Relaxed structures: NaVO3

Films of NaVO3 with (001) faces were cut to different thicknesses. Each has the bulk's composition, and bare surfaces. The in-plane lattice was held at the bulk's, and all atoms relaxed.

NaVO3 (C2/c), relaxed in PBEsol (Quantum ESPRESSO):
{"group": "C2/c", "cell": {"a": 10.623, "b": 9.518, "c": 5.884, "beta": 109.79}, "sites": [["Na", "4e", 0, 0.2187, 0.25], ["Na", "4e", 0, 0.4109, 0.75], ["O", "8f", 0.1279, 0.4005, 0.1679], ["O", "8f", 0.142, 0.2458, 0.6747], ["O", "8f", 0.1484, 0.0011, 0.9458], ["V", "8f", 0.2073, 0.0885, 0.7301]]}

The (001) surface of NaVO3 (C2/c), 5.5 Å film, relaxed in PBEsol (Quantum ESPRESSO):
20
Lattice="7.1313 -0.0088 0 -0.7688 7.0898 0 0 0 17.9423" pbc="T T F"
O 5.809 0.912 5.991
O 0.57 5.711 6.941
O 3.154 5.007 7.111
Na 5.509 5.048 7.072
O 3.331 0.694 7.306
V 5.113 1.106 7.418
V 2.005 6.092 7.606
Na 2.661 2.878 7.692
O 5.19 2.71 7.926
O 5.123 7.038 8.552
O 1.822 5.919 9.391
O 2.524 3.157 10.017
Na 5.052 2.989 10.251
V 4.939 6.865 10.336
V 2.6 4.761 10.525
O 4.382 5.173 10.637
O 4.559 0.861 10.831
Na 2.205 0.819 10.87
O 0.012 0.165 11.001
O 1.904 4.955 11.952

The (001) surface of NaVO3 (C2/c), 8.3 Å film, relaxed in PBEsol (Quantum ESPRESSO):
30
Lattice="7.1313 -0.0088 0 -0.7688 7.0898 0 0 0 20.7169" pbc="T T F"
O 6.248 6.763 6.414
O 2.047 4.523 6.728
O 5.923 2.122 6.882
O 4.187 -0.005 6.981
Na 3.533 2.553 7.136
Na -0.397 4.404 7.122
V 5.918 0.516 7.26
V 3.034 5.467 7.646
O 4.447 4.644 7.861
O 6.243 0.284 9.019
O 2.222 5.681 9.248
O 0.129 3.815 9.439
O 2.683 2.879 9.511
V 1.653 4.117 9.967
Na 2.509 0.691 10.358
Na 5.125 3.603 10.358
V 6.006 0.206 10.75
O 4.665 1.098 11.206
O 5.099 5.748 11.278
O 0.369 0.947 11.469
O 1.706 4.361 11.698
O 6.232 3.04 12.856
V 0.07 1.731 13.071
V 1.971 4.063 13.457
Na 4.25 1.908 13.581
Na 5.741 5.288 13.595
O 1.638 2.286 13.736
O 3.567 4.239 13.835
O 6.368 0.641 13.988
O 1.016 5.065 14.303

The (001) surface of NaVO3 (C2/c), 11.1 Å film, relaxed in PBEsol (Quantum ESPRESSO):
40
Lattice="7.1313 -0.0088 0 -0.7688 7.0898 0 0 0 23.4914" pbc="T T F"
O 2.166 5.016 6.783
O -0.37 6.562 6.833
O 0.745 2.353 6.868
O 5.402 1.329 7.029
Na 4.099 6.176 7.195
Na 2.928 2.611 7.332
V 6.986 1.109 7.423
V 1.171 6.032 7.611
O 2.798 0.319 7.907
O -0.025 0.959 9.231
O 0.861 5.367 9.242
O 4.705 5.753 9.47
O 2.558 3.14 9.7
Na 2.375 0.857 10.198
V 6.014 0.001 10.272
V 1.465 4.176 10.409
Na 4.938 3.457 10.453
O 4.733 0.963 10.722
O 0.158 3.383 11.007
O 6.155 6.6 11.727
O 2.265 5.031 11.764
O 1.9 1.167 12.485
O 4.456 3.578 12.769
Na 4.251 1.084 13.038
V 0.592 0.374 13.083
V 3.176 4.54 13.22
Na -0.317 3.693 13.294
O 6.631 1.402 13.791
O 3.715 5.878 14.021
O 0.428 6.273 14.25
O 2.083 3.591 14.261
O 6.391 4.222 15.584
V 0.119 5.608 15.88
V 2.203 3.432 16.069
Na 6.261 1.93 16.159
Na 4.321 5.455 16.297
O 3.787 3.212 16.463
O 1.313 2.197 16.623
O 1.659 5.078 16.658
O 6.254 6.615 16.709
